Be2Cd2STe3 (Pmm2)

This crystal was modelled from Be2Hg2STe3 (Pmm2; itself made from HgTe by substitution) by replacing Hg by Cd.

Method
Structure relaxed by HSE06 in our DFT code. Relaxed separately: r2SCAN (our DFT code) and the machine-learned potential PET-MAD-S 1.6.

Computing times, on virtual CPUs of a shared AMD EPYC server
Method | k-points | One run
HSE06 (our DFT code) | 6×6×2 | 2 min on 2 CPUs
r2SCAN (our DFT code) | 6×6×2 | 67 s on 1 CPU
MS-PBEl (VASP) | 6×6×2 | not given
GLLB-SC (GPAW) | 6×6×2 | not given
HISS (our DFT code) | 5×5×2 | 84 s on 2 CPUs
PET-MAD-S 1.6 | n/a | under 1 s on 1 CPU
One run is the wall time to compute the 8-atom cell from scratch, at fixed geometry with those k-points, plus any analysis of its bands, orbitals and charges, which differs between methods. Semilocal runs correct the energies, forces and stresses of HISS (our DFT code) for a coarse k-mesh, and a single run's time leaves them out.

Spin-orbit coupling is left out of the properties listed below, though the crystal holds Te. The formation energy's elemental references include the S8 molecule.

Structure
{"space_group": "Pmm2 (No. 25)", "abc_angstrom": [4.095, 4.165, 12.156], "angles": [90, 90, 90], "sites": [["Be", "1a", 0, 0, 0.4728], ["Be", "1d", 0.5, 0.5, 0.2489], ["S", "1b", 0, 0.5, 0.1665], ["Te", "1b", 0, 0.5, 0.5819], ["Te", "1c", 0.5, 0, 0.3594], ["Te", "1c", 0.5, 0, 0.8889], ["Cd", "1a", 0, 0, 0.0437], ["Cd", "1d", 0.5, 0.5, 0.738]]}

Properties
Property | HSE06 | r2SCAN | PET-MAD-S 1.6
Band gap (eV) | 1.91 | 1.56 | n/a
Formation energy (eV/atom) | −0.538 | −0.530 | −0.549
Volume per atom (Å³) | 25.92 | 26.06 | 26.02
Bulk modulus (GPa) | n/a | n/a | 51

In HSE06 the gap is direct. All-electron PBEsol in the program FLEUR disagrees on the band gap, giving 1.03 eV. PBEsol in the program VASP disagrees on the formation energy, giving −0.380 eV/atom. mBJ in the program VASP has no result, as it failed a test of convergence.

Stability
At 0 K, HSE06 finds no imaginary vibration at the zone centre, though BLYP+D4 in our DFT code finds a vibration that is very soft or unstable.